Computed properties of Cr2RuIr5 (I4/mmm)

This crystal was derived from CrIr3 (Pm-3m) by replacing 16.7% of the Ir by Ru in an ordered pattern.

How was it computed?
r2SCAN: meta-GGA DFT (our DFT code), gave the structure
PBEsol: plane-wave DFT (our DFT code), relaxed for itself
PET-OMat-S: machine-learned potential, relaxed for itself
LDA: plane-wave DFT (VASP), at the r2SCAN geometry

Computing times, on virtual CPUs of a shared AMD EPYC server
Method | k-points | One run
r2SCAN (our DFT code) | 10×10×10 | 2.9 min on 1 CPU
PBEsol (our DFT code) | 10×10×10 | 88 s on 1 CPU
LDA (VASP) | 10×10×10 | not given
TASK (VASP) | 10×10×10 | not given
r2SCAN (our DFT code, second run) | 10×10×10 | 92 s on 1 CPU
PET-OMat-S | n/a | under 1 s on 1 CPU
PBEsol+DMFT (w2dynamics) | 8×8×8 | not given
One run is the wall time to compute the 8-atom cell from scratch, at fixed geometry with those k-points, plus any analysis of its bands, orbitals and charges, which differs between methods. DMFT's k-points and times are for primitive cells, which can have fewer atoms, and one run covers its bands and all the iterations of its loop.

r2SCAN tends to overstate a metal's moments. The density of states is a broadened average over interpolated bands, and can be 20% or more from the value at the Fermi level itself. Bulk Cr2RuIr5 was computed with parallel spins. At its relaxed geometry under PBEsol, the lower of two antiparallel starts ends about 50 meV per magnetic atom higher, and no other order was tried. That test may not hold for r2SCAN, which finds much larger moments.

Where are the atoms?
Tetragonal, I4/mmm (No. 139), with a = 5.383 Å, c = 7.585 Å
Cr 4c (0, 1/2, 0)
Ru 2b (0, 0, 1/2)
Ir 2a (0, 0, 0), 8f (1/4, 1/4, 1/4)

What is known of its stability?
At 0 K, r2SCAN finds no imaginary vibration at the zone centre.

What does the calculation predict?
Formation energy (eV/atom): PBEsol gives −0.179, PET-OMat-S gives −0.173
Spin moment per atom (μB): PBEsol gives 0.24, LDA gives 0.23
Volume per atom (Å³): PBEsol gives 13.37, PET-OMat-S gives 13.85
Bulk modulus (GPa): PBEsol gives 343, PET-OMat-S gives 294
Density of states within 0.4 eV of E_F (states/eV per atom): PBEsol gives 0.81, LDA gives 0.89
Shear modulus (GPa): PBEsol gives 236, PET-OMat-S gives 194
Debye temperature from elasticity (K): PBEsol gives 501, PET-OMat-S gives 457

Dynamical mean-field theory (PBEsol+DMFT in w2dynamics; U = 4.5 eV and J = 0.7 eV on Cr d; U = 4.7 eV and J = 0.62 eV on Ru d) describes the paramagnet at 600 K. Such results depend on U and J. The paramagnet is a metal whose quasiparticles are damped, so its mass enhancement is rough. It has a mass enhancement of 1.7 and unscreened d moments of up to 1.0 μB.